Relaxed structures: NiSi

One point defect at a time was put into NiSi: Si vacancy; Si-on-Ni antisite. The perfect cell has 32 atoms. Its lattice was held, and the atoms relaxed.

A neutral Si vacancy in NiSi (P213), 32-atom cell, relaxed in PBE (VASP):
{"group": "R3", "cell": {"a": 12.779, "c": 7.825}, "sites": [["Ni", "3a", 0, 0, 0.1538], ["Ni", "9b", 0.0458, 0.6955, 0.9508], ["Ni", "9b", 0.0503, 0.2069, 0.9575], ["Ni", "9b", 0.1356, 0.0165, 0.6098], ["Ni", "9b", 0.1515, 0.4509, 0.9489], ["Ni", "9b", 0.1673, 0.8323, 0.4816], ["Si", "9b", 0.0192, 0.8842, 0.3848], ["Si", "9b", 0.0218, 0.3875, 0.3856], ["Si", "9b", 0.0322, 0.8217, 0.7254], ["Si", "9b", 0.1663, 0.8311, 0.1788], ["Si", "9b", 0.1891, 0.7135, 0.7101]]}

A neutral Si-on-Ni antisite in NiSi (P213), 32-atom cell, relaxed in PBE (VASP):
{"group": "R3", "cell": {"a": 12.779, "c": 7.825}, "sites": [["Ni", "9b", 0.0504, 0.2056, 0.9374], ["Ni", "9b", 0.0508, 0.702, 0.9465], ["Ni", "9b", 0.1357, 0.0206, 0.6159], ["Ni", "9b", 0.149, 0.4472, 0.9598], ["Ni", "9b", 0.1674, 0.8274, 0.4796], ["Si", "3a", 0, 0, 0.1818], ["Si", "3a", 0, 0, 0.8506], ["Si", "9b", 0.0073, 0.503, 0.8451], ["Si", "9b", 0.0182, 0.3842, 0.3808], ["Si", "9b", 0.0211, 0.8766, 0.3977], ["Si", "9b", 0.0372, 0.8151, 0.7122], ["Si", "9b", 0.1891, 0.7166, 0.7143]]}
